Relaxed structures: Hf2SSe2Te

Sheets with different numbers of (100) layers were taken from layered Hf2SSe2Te, stacked as in the bulk. Indices refer to the conventional cell of the ordered crystal (Pm). Each sheet stands free in vacuum, and its atoms and in-plane lattice relaxed.

Hf2SSe2Te (Pm), relaxed in r2SCAN+rVV10 (VASP):
{"group": "Pm", "cell": {"a": 6.448, "b": 3.772, "c": 6.518, "beta": 90.78}, "sites": [["Hf", "1a", 0.9926, 0, 0.9932], ["Hf", "1b", 0.001, 0.5, 0.507], ["S", "1a", 0.2096, 0, 0.6696], ["Se", "1a", 0.7625, 0, 0.3295], ["Se", "1b", 0.7526, 0.5, 0.831], ["Te", "1b", 0.2817, 0.5, 0.1696]]}

A sheet of Hf2SSe2Te (Pm), 1 layer, relaxed in PBE+D3(BJ) (our DFT code):
6
Lattice="3.7405 0 0 0 6.4778 0 0 0 16.4763" pbc="T T F"
Se 1.87 5.418 6.521
Se 0 2.141 6.557
Hf 1.87 3.279 8.126
Hf 0 6.438 8.099
S 0 4.31 9.497
Te 1.87 1.086 10.007

A sheet of Hf2SSe2Te (Pm), 2 layers, relaxed in PBE+D3(BJ) (our DFT code):
12
Lattice="3.733 0 0 0 6.4652 0 0 0 22.7713" pbc="T T F"
Se 0 2.144 6.547
Se 1.866 5.397 6.496
Hf 1.866 3.277 8.121
Hf 0 6.422 8.078
S 0 4.307 9.505
Te 1.866 1.077 9.967
Se 1.866 5.319 12.818
Se 0 2.068 12.877
Hf 1.866 3.197 14.449
Hf 0 6.345 14.396
S 0 4.229 15.816
Te 1.866 0.998 16.313

A sheet of Hf2SSe2Te (Pm), 4 layers, relaxed in PBE+D3(BJ) (our DFT code):
24
Lattice="3.7293 0 0 0 6.4589 0 0 0 35.3612" pbc="T T F"
Se 0 2.15 6.539
Se 1.865 5.401 6.49
Hf 1.865 3.282 8.114
Hf 0 6.425 8.074
S 0 4.312 9.5
Te 1.865 1.086 9.964
Se 1.865 5.308 12.794
Se 0 2.078 12.867
Hf 1.865 3.203 14.444
Hf 0 6.341 14.376
S 0 4.235 15.822
Te 1.865 0.996 16.27
Se 1.865 5.215 19.092
Se 0 1.985 19.165
Hf 1.865 3.111 20.741
Hf 0 6.247 20.673
S 0 4.142 22.12
Te 1.865 0.902 22.567
Se 1.865 5.151 25.412
Se 0 1.902 25.469
Hf 1.865 3.031 27.043
Hf 0 6.176 26.991
S 0 4.061 28.412
Te 1.865 0.835 28.91

A sheet of Hf2SSe2Te (Pm), 4 layers, relaxed in r2SCAN+rVV10 (VASP):
24
Lattice="3.7739 0 0 0 6.5167 0 0 0 35.3612" pbc="T T F"
Se 1.887 5.454 6.324
Se 0 2.167 6.371
Hf 1.887 3.31 7.902
Hf 0 6.481 7.872
S 0 4.347 9.256
Te 1.887 1.094 9.73
Se 0 2.091 12.832
Se 1.887 5.36 12.766
Hf 0 6.394 14.312
Hf 1.887 3.227 14.367
S 0 4.268 15.713
Te 1.887 1.002 16.176
Se 1.887 5.27 19.197
Se 0 2.001 19.262
Hf 0 6.305 20.743
Hf 1.887 3.137 20.798
S 0 4.178 22.143
Te 1.887 0.912 22.607
Se 0 1.921 25.71
Se 1.887 5.205 25.657
Hf 1.887 3.059 27.244
Hf 0 6.233 27.203
S 0 4.099 28.58
Te 1.887 0.844 29.081
